Relaxed structures: Ag2Al5

One point defect at a time was put into Ag2Al5: Al vacancy (site 1 of 3); Ag interstitial. The perfect cell has 28 atoms. Its lattice was held, and the atoms relaxed.

A neutral Al vacancy (site 1 of 3) in Ag2Al5 (R-3m), 28-atom cell, relaxed in PBEsol (VASP):
{"group": "R3m", "cell": {"a": 5.77, "c": 47.373}, "sites": [["Ag", "3a", 0, 0, 0.3581], ["Ag", "3a", 0, 0, 0.6407], ["Ag", "9b", 0.0032, 0.5016, 0.6408], ["Ag", "9b", 0.1668, 0.3336, 0.691], ["Al", "3a", 0, 0, 0.0708], ["Al", "3a", 0, 0, 0.2151], ["Al", "3a", 0, 0, 0.5014], ["Al", "3a", 0, 0, 0.7853], ["Al", "9b", 0.001, 0.5005, 0.929], ["Al", "9b", 0.1672, 0.3344, 0.4042], ["Al", "9b", 0.1672, 0.3345, 0.8335], ["Al", "9b", 0.1673, 0.3346, 0.1189], ["Al", "9b", 0.1705, 0.3409, 0.5492]]}

A neutral Ag interstitial in Ag2Al5 (R-3m), 28-atom cell, relaxed in PBEsol (VASP):
29
Lattice="5.7695 0 0 2.8848 -4.9966 0 2.8848 1.6655 -15.791" pbc="T T T"
Al 8.601 -3.304 -15.638
Al 5.724 -3.235 -15.613
Al 4.338 -0.834 -15.613
Al 7.099 -0.84 -15.6
Al 8.605 0.029 -13.475
Al 7.169 -2.475 -13.434
Al 10.041 -2.473 -13.44
Al 5.718 0.037 -13.434
Al 5.72 -1.637 -11.306
Al 8.606 -1.637 -11.301
Al 4.277 0.861 -11.298
Al 7.163 0.863 -11.301
Ag 5.72 -3.301 -9.236
Ag 8.606 -3.301 -9.228
Ag 4.279 -0.804 -9.236
Ag 7.164 -0.803 -9.24
Ag 4.311 -2.45 -6.962
Ag 7.135 -2.446 -6.97
Ag 5.726 -0.007 -6.97
Ag 2.837 0.03 -6.937
Al 7.311 -4.049 -4.954
Al 4.133 -4.055 -4.93
Al 2.832 -1.802 -4.93
Al 5.713 -1.64 -4.611
Ag 2.857 0.042 -3.384
Al 2.816 -3.313 -2.402
Al 5.708 -3.107 -1.901
Al 1.221 -0.903 -1.936
Al 4.441 -0.912 -1.901
